Relaxed structures: Ti2NbAl3

In Ti2NbAl3, one Nb atom in 6 was replaced by Ta or W. All runs used one cell of 36 atoms, in which the atoms and the lattice relaxed.

Ti2NbAl3 (P-3m1), relaxed in r2SCAN (VASP):
{"group": "P-3m1", "cell": {"a": 4.531, "c": 5.503}, "sites": [["Al", "1a", 0, 0, 0], ["Al", "2d", "1/3", "2/3", 0.7699], ["Nb", "1b", 0, 0, 0.5], ["Ti", "2d", "1/3", "2/3", 0.2873]]}

Ti2NbAl3 (P-3m1), relaxed in mBEEF (VASP):
{"group": "P-3m1", "cell": {"a": 4.518, "c": 5.49}, "sites": [["Al", "1a", 0, 0, 0], ["Al", "2d", "1/3", "2/3", 0.767], ["Nb", "1b", 0, 0, 0.5], ["Ti", "2d", "1/3", "2/3", 0.2861]]}

Ta substituting for Nb in Ti2NbAl3 (P-3m1), 1 in 6, relaxed in r2SCAN (VASP):
{"group": "P-31m", "cell": {"a": 7.848, "c": 11.005}, "sites": [["Al", "2e", 0, 0, 0.25], ["Al", "4h", "1/3", "2/3", 0.25], ["Al", "6k", 0, 0.3318, 0.3658], ["Al", "6k", 0, 0.3332, 0.8654], ["Nb", "1a", 0, 0, 0], ["Nb", "2c", "1/3", "2/3", 0], ["Nb", "2d", "1/3", "2/3", 0.5], ["Ta", "1b", 0, 0, 0.5], ["Ti", "6k", 0, 0.3335, 0.1066], ["Ti", "6k", 0, 0.3345, 0.6069]]}

Ta substituting for Nb in Ti2NbAl3 (P-3m1), 1 in 6, relaxed in PBEsol (VASP):
{"group": "P-31m", "cell": {"a": 7.8, "c": 10.962}, "sites": [["Al", "2e", 0, 0, 0.2501], ["Al", "4h", "1/3", "2/3", 0.25], ["Al", "6k", 0, 0.3314, 0.1365], ["Al", "6k", 0, 0.3332, 0.6368], ["Nb", "1b", 0, 0, 0.5], ["Nb", "2c", "1/3", "2/3", 0], ["Nb", "2d", "1/3", "2/3", 0.5], ["Ta", "1a", 0, 0, 0], ["Ti", "6k", 0, 0.3336, 0.3963], ["Ti", "6k", 0, 0.335, 0.896]]}

Ta substituting for Nb in Ti2NbAl3 (P-3m1), 1 in 6, relaxed in mBEEF (VASP):
{"group": "P-31m", "cell": {"a": 7.821, "c": 10.975}, "sites": [["Al", "2e", 0, 0, 0.2502], ["Al", "4h", "1/3", "2/3", 0.25], ["Al", "6k", 0, 0.3331, 0.367], ["Al", "6k", 0, 0.3337, 0.8666], ["Nb", "1a", 0, 0, 0], ["Nb", "2c", "1/3", "2/3", 0], ["Nb", "2d", "1/3", "2/3", 0.5], ["Ta", "1b", 0, 0, 0.5], ["Ti", "6k", 0, 0.333, 0.6071], ["Ti", "6k", 0, 0.333, 0.1071]]}

W substituting for Nb in Ti2NbAl3 (P-3m1), 1 in 6, relaxed in r2SCAN (VASP):
{"group": "P-31m", "cell": {"a": 7.83, "c": 10.991}, "sites": [["Al", "2e", 0, 0, 0.2514], ["Al", "4h", "1/3", "2/3", 0.2505], ["Al", "6k", 0, 0.3361, 0.8605], ["Al", "6k", 0, 0.341, 0.3604], ["Nb", "1a", 0, 0, 0], ["Nb", "2c", "1/3", "2/3", 0], ["Nb", "2d", "1/3", "2/3", 0.5], ["Ti", "6k", 0, 0.3232, 0.6006], ["Ti", "6k", 0, 0.3302, 0.1027], ["W", "1b", 0, 0, 0.5]]}

W substituting for Nb in Ti2NbAl3 (P-3m1), 1 in 6, relaxed in PBEsol (VASP):
{"group": "P-31m", "cell": {"a": 7.783, "c": 10.942}, "sites": [["Al", "2e", 0, 0, 0.2512], ["Al", "4h", "1/3", "2/3", 0.2503], ["Al", "6k", 0, 0.3359, 0.859], ["Al", "6k", 0, 0.3413, 0.3589], ["Nb", "1a", 0, 0, 0], ["Nb", "2c", "1/3", "2/3", 0], ["Nb", "2d", "1/3", "2/3", 0.5], ["Ti", "6k", 0, 0.3229, 0.5987], ["Ti", "6k", 0, 0.3303, 0.1004], ["W", "1b", 0, 0, 0.5]]}

W substituting for Nb in Ti2NbAl3 (P-3m1), 1 in 6, relaxed in mBEEF (VASP):
{"group": "P-31m", "cell": {"a": 7.8, "c": 10.973}, "sites": [["Al", "2e", 0, 0, 0.2508], ["Al", "4h", "1/3", "2/3", 0.2504], ["Al", "6k", 0, 0.3367, 0.1405], ["Al", "6k", 0, 0.345, 0.6405], ["Nb", "1a", 0, 0, 0], ["Nb", "2c", "1/3", "2/3", 0], ["Nb", "2d", "1/3", "2/3", 0.5], ["Ti", "6k", 0, 0.3193, 0.401], ["Ti", "6k", 0, 0.3294, 0.8998], ["W", "1b", 0, 0, 0.5]]}
